Crystal record: TiNb3Ni4 (I4mm)

This crystal was modelled from TiCu (P4/nmm) by replacing Cu by Ni, then replacing 75% of the Ti by Nb in an ordered pattern.

Method
Our DFT code relaxed the cell in r2SCAN, with our DFT code's soft PAW datasets, plane waves to 500 eV, Gaussian smearing of 0.1 eV. A copy was also relaxed with the hybrid HSE06 (our DFT code) and PBEsol (our DFT code).

Computing times, on virtual CPUs of a shared AMD EPYC server
Method | k-points | One run
r2SCAN (our DFT code) | 9×9×9 | 96 s on 1 CPU
r2SCAN (VASP) | 9×9×9 | not given
PBEsol (our DFT code) | 9×9×9 | 65 s on 1 CPU
r2SCAN (our DFT code, second run) | 9×9×9 | 54 s on 1 CPU
TM (VASP) | 9×9×9 | not given
HSE06 (our DFT code) | 7×7×7 | 75 s on 6 CPUs
One run is the wall time to compute the 8-atom cell from scratch, at fixed geometry with those k-points, plus any analysis of its bands, orbitals and charges, which differs between methods.

The properties listed below are for a state with no moment on Ni. HSE06 tends to make a metal's bands too wide and its moments too large, so a GGA is often nearer to measurement. The density of states is a broadened average over interpolated bands, and can be 20% or more from the value at the Fermi level itself.

Structure
The crystal is tetragonal (I4mm). Its primitive cell in JSON:
{"lattice_angstrom": [[-3.1227, 3.1227, 0.0], [-3.1227, -3.1227, 0.0], [3.1227, 0.0, 5.7814]], "species": ["Nb", "Nb", "Nb", "Ti", "Ni", "Ni", "Ni", "Ni"], "fractional": [[0.8286, 0.8286, 0.1571], [0.3286, 0.3286, 0.1571], [0.6709, 0.1709, 0.8419], [0.1672, 0.6672, 0.8344], [0.0595, 0.0595, 0.6189], [0.5595, 0.5595, 0.6189], [0.4422, 0.9422, 0.3844], [0.9436, 0.4436, 0.3872]]}

Properties
Method | Formation energy (eV/atom) | Volume per atom (Å³) | Bulk modulus (GPa) | Density of states within 0.4 eV of E_F (states/eV per atom)
r2SCAN | −0.205 | 14.09 | n/a | 0.61
HSE06 | −0.207 | 13.99 | n/a | 0.42
PBEsol | −0.228 | 13.84 | 199 | 0.66

It has no band gap in r2SCAN, and the states at the Fermi level are mainly Nb d and Ni d. It has none in HSE06 either.

Stability
At 0 K, PBEsol finds no imaginary vibration at the zone centre. Its r2SCAN energy of mixing from TiNi and NbNi in the P4/nmm structure is −32 meV/atom.